Relaxed structures: Hf2TiCrN4

Biaxial strain was applied to Hf2TiCrN4 in the (100) plane. Positive strain is tensile. Indices refer to the conventional cell of the ordered crystal (P2/m). On the hexagonal axes of the simpler crystal in which Ti and Cr aren't told apart, (100) is of the type {0001}. The atoms and the rest of the lattice relaxed, so that the only stress is the imposed one.

Hf2TiCrN4 (P2/m), +0.5% biaxial strain in the (100) plane, spin-polarized, relaxed in PBE:
{"group": "P2/m", "cell": {"a": 5.254, "b": 3.151, "c": 5.451, "beta": 110.32}, "sites": [["Cr", "1g", 0.5, 0, 0.5], ["Hf", "1a", 0, 0, 0], ["Hf", "1f", 0, 0.5, 0.5], ["N", "2m", 0.2602, 0, 0.7524], ["N", "2n", 0.2635, 0.5, 0.2559], ["Ti", "1e", 0.5, 0.5, 0]]}

Hf2TiCrN4 (P2/m), +1% biaxial strain in the (100) plane, spin-polarized, relaxed in PBE:
{"group": "P2/m", "cell": {"a": 5.239, "b": 3.167, "c": 5.479, "beta": 110.46}, "sites": [["Cr", "1g", 0.5, 0, 0.5], ["Hf", "1a", 0, 0, 0], ["Hf", "1f", 0, 0.5, 0.5], ["N", "2m", 0.2597, 0, 0.7521], ["N", "2n", 0.2631, 0.5, 0.2557], ["Ti", "1e", 0.5, 0.5, 0]]}

Hf2TiCrN4 (P2/m), +1.5% biaxial strain in the (100) plane, spin-polarized, relaxed in PBE:
{"group": "P2/m", "cell": {"a": 5.225, "b": 3.183, "c": 5.506, "beta": 110.61}, "sites": [["Cr", "1g", 0.5, 0, 0.5], ["Hf", "1a", 0, 0, 0], ["Hf", "1f", 0, 0.5, 0.5], ["N", "2m", 0.2593, 0, 0.7519], ["N", "2n", 0.2628, 0.5, 0.2556], ["Ti", "1e", 0.5, 0.5, 0]]}

Hf2TiCrN4 (P2/m), +1.5% biaxial strain in the (100) plane, other dimensions held, spin-polarized, relaxed in PBE:
{"group": "P2/m", "cell": {"a": 5.278, "b": 3.183, "c": 5.506, "beta": 110.43}, "sites": [["Cr", "1g", 0.5, 0, 0.5], ["Hf", "1a", 0, 0, 0], ["Hf", "1f", 0, 0.5, 0.5], ["N", "2m", 0.2589, 0, 0.7518], ["N", "2n", 0.2622, 0.5, 0.2554], ["Ti", "1e", 0.5, 0.5, 0]]}
